Relaxed structures: LaIr4Ge6

The outermost plane of Ge on both faces of a (001) film of LaIr4Ge6 was replaced by Si, Sn or Pb. The film has 22 atoms in its cell. They relaxed, at the in-plane lattice that an earlier step gave it.

A (001) film of LaIr4Ge6, about 9 Å thick (on the ordered crystal's own axes), relaxed in PBEsol:
22
Lattice="6.6528 0 0 0 6.6528 0 0 0 20.9348" pbc="T T F"
Ge 5.632 1.021 6.305
Ge 1.021 5.632 6.305
Ir 1.121 1.121 7.648
Ir 5.532 5.532 7.648
Ge 3.326 0 8.011
Ge 0 3.326 8.011
La 3.326 3.326 7.998
Ir 5.332 1.32 8.931
Ir 1.32 5.332 8.931
Ge 1.018 1.018 10.057
Ge 5.635 5.635 10.057
Ge 4.344 2.308 10.878
Ge 2.308 4.344 10.878
Ir 2.006 2.006 12.004
Ir 4.647 4.647 12.004
La 0 0 12.937
Ge 3.326 0 12.924
Ge 0 3.326 12.924
Ir 4.447 2.206 13.287
Ir 2.206 4.447 13.287
Ge 2.305 2.305 14.63
Ge 4.348 4.348 14.63

A (001) film of LaIr4Ge6, about 9 Å thick (on the ordered crystal's own axes), with Si for the outermost Ge, relaxed in PBEsol:
22
Lattice="6.6528 0 0 0 6.6528 0 0 0 21.3264" pbc="T T F"
Si 5.672 0.981 6.643
Si 0.981 5.672 6.643
Ir 1.112 1.112 7.85
Ir 5.541 5.541 7.85
La 3.326 3.326 8.123
Ge 3.326 0 8.201
Ge 0 3.326 8.201
Ir 5.328 1.325 9.118
Ir 1.325 5.328 9.118
Ge 0.997 0.997 10.272
Ge 5.655 5.655 10.272
Ge 4.324 2.329 11.054
Ge 2.329 4.324 11.054
Ir 2.001 2.001 12.208
Ir 4.651 4.651 12.208
Ge 3.326 0 13.125
Ge 0 3.326 13.125
La 0 0 13.204
Ir 4.438 2.215 13.477
Ir 2.215 4.438 13.477
Si 2.345 2.345 14.683
Si 4.307 4.307 14.683

A (001) film of LaIr4Ge6, about 9 Å thick (on the ordered crystal's own axes), with Sn for the outermost Ge, relaxed in PBEsol:
22
Lattice="6.6528 0 0 0 6.6528 0 0 0 21.3264" pbc="T T F"
Sn 5.546 1.107 6.257
Sn 1.107 5.546 6.257
Ir 1.156 1.156 7.832
Ir 5.497 5.497 7.832
Ge 3.326 0 8.24
Ge 0 3.326 8.24
La 3.326 3.326 8.171
Ir 5.357 1.296 9.143
Ir 1.296 5.357 9.143
Ge 1.041 1.041 10.249
Ge 5.612 5.612 10.249
Ge 4.367 2.286 11.078
Ge 2.286 4.367 11.078
Ir 2.03 2.03 12.184
Ir 4.622 4.622 12.184
Ge 3.326 0 13.086
Ge 0 3.326 13.086
La 0 0 13.155
Ir 4.482 2.171 13.494
Ir 2.171 4.482 13.494
Sn 2.22 2.22 15.07
Sn 4.433 4.433 15.07

A (001) film of LaIr4Ge6, about 9 Å thick (on the ordered crystal's own axes), with Pb for the outermost Ge, relaxed in PBEsol:
22
Lattice="6.6528 0 0 0 6.6528 0 0 0 21.3264" pbc="T T F"
Pb 5.512 1.141 6.137
Pb 1.141 5.512 6.137
Ir 1.179 1.179 7.826
Ir 5.474 5.474 7.826
Ge 3.326 0 8.236
Ge 0 3.326 8.236
La 3.326 3.326 8.232
Ir 5.377 1.275 9.148
Ir 1.275 5.377 9.148
Ge 1.07 1.07 10.239
Ge 5.583 5.583 10.239
Ge 4.396 2.257 11.088
Ge 2.257 4.396 11.088
Ir 2.051 2.051 12.178
Ir 4.602 4.602 12.178
La 0 0 13.094
Ge 3.326 0 13.09
Ge 0 3.326 13.09
Ir 4.505 2.147 13.5
Ir 2.147 4.505 13.5
Pb 2.186 2.186 15.189
Pb 4.467 4.467 15.189
